Relaxed structures: TiNb3S8

Biaxial strain was applied to TiNb3S8 in the (0001) plane. Positive strain is tensile. The atoms and the rest of the lattice relaxed, so that the only stress is the imposed one.

TiNb3S8 (P-3m1), -1% biaxial strain in the (0001) plane, relaxed in r2SCAN+D3(BJ) (VASP):
{"group": "P-3m1", "cell": {"a": 6.676, "c": 5.872}, "sites": [["Nb", "3e", 0, 0.5, 0], ["S", "2d", "1/3", "2/3", 0.7374], ["S", "6i", 0.1642, 0.3283, 0.256], ["Ti", "1a", 0, 0, 0]]}

TiNb3S8 (P-3m1), -1% biaxial strain in the (0001) plane, relaxed in rev-vdW-DF2 (VASP):
{"group": "P-3m1", "cell": {"a": 6.645, "c": 5.844}, "sites": [["Nb", "3e", 0, 0.5, 0], ["S", "2d", "1/3", "2/3", 0.732], ["S", "6i", 0.1641, 0.3283, 0.2609], ["Ti", "1a", 0, 0, 0]]}

TiNb3S8 (P-3m1), -2% biaxial strain in the (0001) plane, relaxed in r2SCAN+D3(BJ) (VASP):
{"group": "P-3m1", "cell": {"a": 6.609, "c": 5.896}, "sites": [["Nb", "3e", 0, 0.5, 0], ["S", "2d", "1/3", "2/3", 0.7361], ["S", "6i", 0.1641, 0.3281, 0.2571], ["Ti", "1a", 0, 0, 0]]}

TiNb3S8 (P-3m1), -2% biaxial strain in the (0001) plane, relaxed in rev-vdW-DF2 (VASP):
{"group": "P-3m1", "cell": {"a": 6.577, "c": 5.868}, "sites": [["Nb", "3e", 0, 0.5, 0], ["S", "2d", "1/3", "2/3", 0.7307], ["S", "6i", 0.164, 0.3281, 0.2621], ["Ti", "1a", 0, 0, 0]]}

TiNb3S8 (P-3m1), -3% biaxial strain in the (0001) plane, relaxed in r2SCAN+D3(BJ) (VASP):
{"group": "P-3m1", "cell": {"a": 6.541, "c": 5.92}, "sites": [["Nb", "3e", 0, 0.5, 0], ["S", "2d", "1/3", "2/3", 0.7347], ["S", "6i", 0.164, 0.328, 0.2583], ["Ti", "1a", 0, 0, 0]]}

TiNb3S8 (P-3m1), -3% biaxial strain in the (0001) plane, relaxed in rev-vdW-DF2 (VASP):
{"group": "P-3m1", "cell": {"a": 6.51, "c": 5.894}, "sites": [["Nb", "3e", 0, 0.5, 0], ["S", "2d", "1/3", "2/3", 0.7293], ["S", "6i", 0.1639, 0.3279, 0.2634], ["Ti", "1a", 0, 0, 0]]}

TiNb3S8 (P-3m1), -3% biaxial strain in the (0001) plane, other dimensions held, relaxed in r2SCAN+D3(BJ) (VASP):
{"group": "P-3m1", "cell": {"a": 6.541, "c": 5.847}, "sites": [["Nb", "3e", 0, 0.5, 0], ["S", "2d", "1/3", "2/3", 0.7318], ["S", "6i", 0.164, 0.328, 0.2611], ["Ti", "1a", 0, 0, 0]]}

TiNb3S8 (P-3m1), -3% biaxial strain in the (0001) plane, other dimensions held, relaxed in rev-vdW-DF2 (VASP):
{"group": "P-3m1", "cell": {"a": 6.51, "c": 5.819}, "sites": [["Nb", "3e", 0, 0.5, 0], ["S", "2d", "1/3", "2/3", 0.7262], ["S", "6i", 0.1639, 0.3279, 0.2663], ["Ti", "1a", 0, 0, 0]]}
